MgZnGeO4 (Cm)

This crystal was derived from MgZnSiO4 (Cm; itself made from MgGa2O4 by substitution) by replacing Si by Ge.

The geometry is from r2SCAN (VASP, 520 eV cutoff) under symmetry constraints. Single-point runs followed with the hybrid HSE03 (VASP). Values from PBEsol (VASP) follow a separate relaxation.

Computing times, on virtual CPUs of a shared Intel Xeon server
Method | k-points | One run
r2SCAN (VASP) | 5×5×5 | not given
r2SCAN (GPAW) | 5×5×5 | 8.7 min on 8 CPUs
PBEsol (VASP) | 5×5×5 | not given
LAK (VASP) | 5×5×5 | not given
HSE03 (VASP) | 3×3×3 | not given
One run is the wall time to compute the 14-atom cell from scratch, at fixed geometry with those k-points, plus any analysis of its bands, orbitals and charges, which differs between methods.

data_MgZnGeO4
_symmetry_space_group_name_H-M 'Cm'
_symmetry_Int_Tables_number 8
_cell_length_a 10.253
_cell_length_b 6.14
_cell_length_c 7.34
_cell_angle_alpha 90
_cell_angle_beta 134.1
_cell_angle_gamma 90
loop_
_atom_site_label
_atom_site_fract_x
_atom_site_fract_y
_atom_site_fract_z
O1 0.2424 0.2269 0.7119
O2 0.9903 0 0.2307
O3 0.5738 0 0.8989
O4 0.4743 0 0.1834
O5 0.3336 0.2289 0.3601
O6 0.0824 0 0.8639
Mg1 0.7514 0 0.8814
Mg2 0.9955 0 0.5225
Ge1 0.3942 0 0.8625
Ge2 0.2811 0 0.173
Zn1 0.1525 0.2445 0.3698

Zn has 4 O at 1.91 to 2.05 Å; Ge has 4 O at 1.67 to 1.93 Å.

Band gap (eV): r2SCAN gives 2.04, HSE03 gives 2.93, PBEsol gives 1.43
Formation energy (eV/atom): r2SCAN gives −2.001, PBEsol gives −1.863
Volume per atom (Å³): r2SCAN gives 11.85, PBEsol gives 11.89
Harmonic-mean electron mass (m_e): r2SCAN gives 0.318, PBEsol gives 0.287

In r2SCAN the gap is nearly direct; the valence edge is mainly O p.

At 0 K, the machine-learned potential SevenNet-0+D3(BJ) finds no imaginary vibration in a supercell of 56 atoms.